Relaxed structures: Cu2ZnSnSe4

The amount of Si in Cu2ZnSnSe4 was varied, by putting it in place of one Cu atom in cells of 32 and 16 atoms. In each cell the atoms and the lattice relaxed.

Cu2ZnSnSe4 (I-42m), relaxed in vdW-DF2 (VASP):
{"group": "I-42m", "cell": {"a": 5.954, "c": 11.915}, "sites": [["Cu", "4d", 0, 0.5, 0.25], ["Se", "8i", 0.2406, 0.2406, 0.8656], ["Sn", "2b", 0, 0, 0.5], ["Zn", "2a", 0, 0, 0]]}

Cu2ZnSnSe4 (I-42m), relaxed in MS1 (VASP):
{"group": "I-42m", "cell": {"a": 5.698, "c": 11.426}, "sites": [["Cu", "4d", 0, 0.5, 0.25], ["Se", "8i", 0.2411, 0.2411, 0.8647], ["Sn", "2b", 0, 0, 0.5], ["Zn", "2a", 0, 0, 0]]}

Si substituting for Cu in Cu2ZnSnSe4 (I-42m), 12.5% Si, relaxed in r2SCAN (VASP):
{"group": "I-4", "cell": {"a": 8.188, "c": 22.773}, "sites": [["Cu", "2a", 0, 0, 0], ["Cu", "2c", 0, 0.5, 0.25], ["Cu", "2d", 0, 0.5, 0.75], ["Cu", "4e", 0, 0, 0.2452], ["Cu", "4f", 0, 0.5, 0.009], ["Se", "8g", 0.009, 0.2458, 0.0576], ["Se", "8g", 0.0156, 0.2412, 0.5539], ["Se", "8g", 0.0227, 0.7527, 0.3043], ["Se", "8g", 0.0278, 0.7451, 0.8081], ["Si", "2b", 0, 0, 0.5], ["Sn", "8g", 0.2428, 0.7485, 0.1316], ["Zn", "8g", 0.2382, 0.2583, 0.1246]]}

Si substituting for Cu in Cu2ZnSnSe4 (I-42m), 12.5% Si, relaxed in PBEsol (GPAW):
{"group": "I-4", "cell": {"a": 8.109, "c": 22.6}, "sites": [["Cu", "2a", 0, 0, 0], ["Cu", "2c", 0, 0.5, 0.25], ["Cu", "2d", 0, 0.5, 0.75], ["Cu", "4e", 0, 0, 0.2443], ["Cu", "4f", 0, 0.5, 0.0069], ["Se", "8g", 0.0032, 0.2463, 0.0571], ["Se", "8g", 0.0071, 0.2454, 0.5549], ["Se", "8g", 0.0333, 0.7539, 0.3034], ["Se", "8g", 0.036, 0.7443, 0.8079], ["Si", "2b", 0, 0, 0.5], ["Sn", "8g", 0.24, 0.7471, 0.1361], ["Zn", "8g", 0.241, 0.2585, 0.1204]]}

Si substituting for Cu in Cu2ZnSnSe4 (I-42m), 12.5% Si, relaxed in vdW-DF2 (VASP):
{"group": "I-4", "cell": {"a": 8.591, "c": 23.691}, "sites": [["Cu", "2a", 0, 0, 0], ["Cu", "2c", 0, 0.5, 0.25], ["Cu", "2d", 0, 0.5, 0.75], ["Cu", "4e", 0, 0, 0.2457], ["Cu", "4f", 0, 0.5, 0.0153], ["Se", "8g", 0.0135, 0.752, 0.3042], ["Se", "8g", 0.017, 0.2445, 0.0581], ["Se", "8g", 0.0205, 0.7452, 0.808], ["Se", "8g", 0.0207, 0.2369, 0.5532], ["Si", "2b", 0, 0, 0.5], ["Sn", "8g", 0.2453, 0.7494, 0.1272], ["Zn", "8g", 0.2373, 0.2593, 0.1288]]}

Si substituting for Cu in Cu2ZnSnSe4 (I-42m), 25% Si, relaxed in r2SCAN (VASP):
16
Lattice="2.889 2.9656 -5.826 2.889 2.9656 5.826 5.6883 -5.8309 0" pbc="T T T"
Se 7.169 -1.499 -4.322
Se 4.194 1.805 -4.028
Si 5.756 2.991 -2.83
Cu 2.867 0.025 -2.573
Se 6.873 1.268 -1.726
Se 4.638 4.714 -1.726
Se 7.032 -4.325 -1.576
Se 4.39 -1.456 -1.576
Zn 5.81 -5.604 0.035
Zn 5.612 -0.177 0.035
Sn 3.027 2.951 -0.037
Sn 8.484 3.03 -0.037
Se 7.142 -1.316 1.504
Se 4.428 1.211 1.798
Cu 5.711 -2.89 2.581
Cu 8.6 0.075 2.829

Si substituting for Cu in Cu2ZnSnSe4 (I-42m), 25% Si, relaxed in PBEsol (GPAW):
16
Lattice="2.799 2.9409 -5.8388 2.799 2.9409 5.8388 5.541 -5.8115 0" pbc="T T T"
Se 6.927 -1.493 -4.329
Se 4.043 1.752 -4.045
Si 5.584 2.959 -2.802
Cu 2.785 0.018 -2.691
Se 10.017 -1.071 -1.737
Se 6.691 1.176 -1.737
Se 6.873 -4.316 -1.567
Se 4.238 -1.46 -1.567
Zn 5.649 -5.577 0.05
Zn 5.462 -0.199 0.05
Sn 3.01 2.936 -0.047
Sn 8.158 2.981 -0.047
Se 6.983 -1.342 1.51
Se 4.325 1.224 1.794
Cu 5.555 -2.888 2.602
Cu 8.354 0.053 2.885

Si substituting for Cu in Cu2ZnSnSe4 (I-42m), 25% Si, relaxed in vdW-DF2 (VASP):
16
Lattice="3.1081 3.0871 -5.8855 3.1081 3.0871 5.8855 6.257 -6.2036 0" pbc="T T T"
Sn 6.255 -0.035 -5.877
Se 7.921 -1.777 -4.339
Se 4.64 1.81 -4.116
Si 6.226 3.08 -2.882
Cu 3.118 -0.007 -2.44
Se 7.447 1.433 -1.677
Se 5.006 4.727 -1.677
Se 7.683 -4.695 -1.645
Se 4.811 -1.523 -1.645
Sn 9.347 -3.096 0.009
Zn 6.06 -0.163 0.024
Zn 0.176 0.148 0.024
Se 7.681 -1.355 1.546
Se 4.704 1.263 1.769
Cu 6.247 -3.109 2.373
Cu 9.355 -0.022 2.897
